Relaxed structures: Y2SnC

In Y2SnC, every Sn atom was replaced by Ge, In or Pb. Each began in the structure of Y2SnC, and the atoms and the lattice relaxed within its symmetry.

Y2SnC (P63/mmc), relaxed in MS0 (VASP):
{"group": "P6_3/mmc", "cell": {"a": 3.63, "c": 15.713}, "sites": [["C", "2a", 0, 0, 0], ["Sn", "2c", "1/3", "2/3", 0.25], ["Y", "4f", "1/3", "2/3", 0.5853]]}

Y2SnC (P63/mmc), relaxed in r2SCAN+SOC (our DFT code):
{"group": "P6_3/mmc", "cell": {"a": 3.638, "c": 15.696}, "sites": [["C", "2a", 0, 0, 0], ["Sn", "2c", "1/3", "2/3", 0.25], ["Y", "4f", "1/3", "2/3", 0.5854]]}

Y2SnC (P63/mmc), relaxed in HISS (our DFT code):
{"group": "P6_3/mmc", "cell": {"a": 3.625, "c": 15.672}, "sites": [["C", "2a", 0, 0, 0], ["Sn", "2c", "1/3", "2/3", 0.25], ["Y", "4f", "1/3", "2/3", 0.5849]]}

Y2GeC (P63/mmc), unstable to distortion according to a learned potential, relaxed in PBEsol (our DFT code):
{"group": "P6_3/mmc", "cell": {"a": 3.556, "c": 14.819}, "sites": [["C", "2a", 0, 0, 0], ["Ge", "2c", "1/3", "2/3", 0.25], ["Y", "4f", "1/3", "2/3", 0.5911]]}

Y2GeC (P63/mmc), unstable to distortion according to a learned potential, relaxed in MS0 (VASP):
{"group": "P6_3/mmc", "cell": {"a": 3.592, "c": 14.904}, "sites": [["C", "2a", 0, 0, 0], ["Ge", "2c", "1/3", "2/3", 0.25], ["Y", "4f", "1/3", "2/3", 0.5908]]}

Y2GeC (P63/mmc), unstable to distortion according to a learned potential, relaxed in r2SCAN+SOC (our DFT code):
{"group": "P6_3/mmc", "cell": {"a": 3.603, "c": 14.882}, "sites": [["C", "2a", 0, 0, 0], ["Ge", "2c", "1/3", "2/3", 0.25], ["Y", "4f", "1/3", "2/3", 0.591]]}

Y2GeC (P63/mmc), unstable to distortion according to a learned potential, relaxed in HSE06 (our DFT code):
{"group": "P6_3/mmc", "cell": {"a": 3.589, "c": 14.944}, "sites": [["C", "2a", 0, 0, 0], ["Ge", "2c", "1/3", "2/3", 0.25], ["Y", "4f", "1/3", "2/3", 0.5902]]}

Y2GeC (P63/mmc), unstable to distortion according to a learned potential, relaxed in HISS (our DFT code):
{"group": "P6_3/mmc", "cell": {"a": 3.588, "c": 14.915}, "sites": [["C", "2a", 0, 0, 0], ["Ge", "2c", "1/3", "2/3", 0.25], ["Y", "4f", "1/3", "2/3", 0.59]]}

Y2InC (P63/mmc), relaxed in PBEsol (our DFT code):
{"group": "P6_3/mmc", "cell": {"a": 3.564, "c": 16.142}, "sites": [["C", "2a", 0, 0, 0], ["In", "2c", "1/3", "2/3", 0.25], ["Y", "4f", "1/3", "2/3", 0.5834]]}

Y2InC (P63/mmc), relaxed in MS0 (VASP):
{"group": "P6_3/mmc", "cell": {"a": 3.609, "c": 16.255}, "sites": [["C", "2a", 0, 0, 0], ["In", "2c", "1/3", "2/3", 0.25], ["Y", "4f", "1/3", "2/3", 0.5832]]}

Y2InC (P63/mmc), relaxed in r2SCAN+SOC (our DFT code):
{"group": "P6_3/mmc", "cell": {"a": 3.613, "c": 16.249}, "sites": [["C", "2a", 0, 0, 0], ["In", "2c", "1/3", "2/3", 0.25], ["Y", "4f", "1/3", "2/3", 0.5832]]}

Y2InC (P63/mmc), relaxed in HSE06 (our DFT code):
{"group": "P6_3/mmc", "cell": {"a": 3.606, "c": 16.345}, "sites": [["C", "2a", 0, 0, 0], ["In", "2c", "1/3", "2/3", 0.25], ["Y", "4f", "1/3", "2/3", 0.5823]]}

Y2InC (P63/mmc), relaxed in HISS (our DFT code):
{"group": "P6_3/mmc", "cell": {"a": 3.604, "c": 16.333}, "sites": [["C", "2a", 0, 0, 0], ["In", "2c", "1/3", "2/3", 0.25], ["Y", "4f", "1/3", "2/3", 0.5821]]}

Y2PbC (P63/mmc), relaxed in PBEsol (our DFT code):
{"group": "P6_3/mmc", "cell": {"a": 3.6, "c": 15.896}, "sites": [["C", "2a", 0, 0, 0], ["Pb", "2c", "1/3", "2/3", 0.25], ["Y", "4f", "1/3", "2/3", 0.5833]]}

Y2PbC (P63/mmc), relaxed in MS0 (VASP):
{"group": "P6_3/mmc", "cell": {"a": 3.649, "c": 15.863}, "sites": [["C", "2a", 0, 0, 0], ["Pb", "2c", "1/3", "2/3", 0.25], ["Y", "4f", "1/3", "2/3", 0.5841]]}

Y2PbC (P63/mmc), relaxed in r2SCAN+SOC (our DFT code):
{"group": "P6_3/mmc", "cell": {"a": 3.66, "c": 15.767}, "sites": [["C", "2a", 0, 0, 0], ["Pb", "2c", "1/3", "2/3", 0.25], ["Y", "4f", "1/3", "2/3", 0.5844]]}

Y2PbC (P63/mmc), relaxed in HSE06 (our DFT code):
{"group": "P6_3/mmc", "cell": {"a": 3.638, "c": 15.947}, "sites": [["C", "2a", 0, 0, 0], ["Pb", "2c", "1/3", "2/3", 0.25], ["Y", "4f", "1/3", "2/3", 0.5831]]}

Y2PbC (P63/mmc), relaxed in HISS (our DFT code):
{"group": "P6_3/mmc", "cell": {"a": 3.642, "c": 15.837}, "sites": [["C", "2a", 0, 0, 0], ["Pb", "2c", "1/3", "2/3", 0.25], ["Y", "4f", "1/3", "2/3", 0.5836]]}

Y2PbC (P63/mmc), held on the lattice of Y2SnC, relaxed in r2SCAN (our DFT code):
{"group": "P6_3/mmc", "cell": {"a": 3.638, "c": 15.703}, "sites": [["C", "2a", 0, 0, 0], ["Pb", "2c", "1/3", "2/3", 0.25], ["Y", "4f", "1/3", "2/3", 0.5845]]}

Y2PbC (P63/mmc), held on the lattice of Y2SnC, relaxed in PBEsol (our DFT code):
{"group": "P6_3/mmc", "cell": {"a": 3.584, "c": 15.677}, "sites": [["C", "2a", 0, 0, 0], ["Pb", "2c", "1/3", "2/3", 0.25], ["Y", "4f", "1/3", "2/3", 0.5841]]}

Y2PbC (P63/mmc), held on the lattice of Y2SnC, relaxed in MS0 (VASP):
{"group": "P6_3/mmc", "cell": {"a": 3.63, "c": 15.713}, "sites": [["C", "2a", 0, 0, 0], ["Pb", "2c", "1/3", "2/3", 0.25], ["Y", "4f", "1/3", "2/3", 0.5846]]}

Y2PbC (P63/mmc), held on the lattice of Y2SnC, relaxed in r2SCAN+SOC (our DFT code):
{"group": "P6_3/mmc", "cell": {"a": 3.638, "c": 15.696}, "sites": [["C", "2a", 0, 0, 0], ["Pb", "2c", "1/3", "2/3", 0.25], ["Y", "4f", "1/3", "2/3", 0.5847]]}

Y2PbC (P63/mmc), held on the lattice of Y2SnC, relaxed in HSE06 (our DFT code):
{"group": "P6_3/mmc", "cell": {"a": 3.624, "c": 15.721}, "sites": [["C", "2a", 0, 0, 0], ["Pb", "2c", "1/3", "2/3", 0.25], ["Y", "4f", "1/3", "2/3", 0.584]]}

Y2PbC (P63/mmc), held on the lattice of Y2SnC, relaxed in HISS (our DFT code):
{"group": "P6_3/mmc", "cell": {"a": 3.625, "c": 15.669}, "sites": [["C", "2a", 0, 0, 0], ["Pb", "2c", "1/3", "2/3", 0.25], ["Y", "4f", "1/3", "2/3", 0.5842]]}
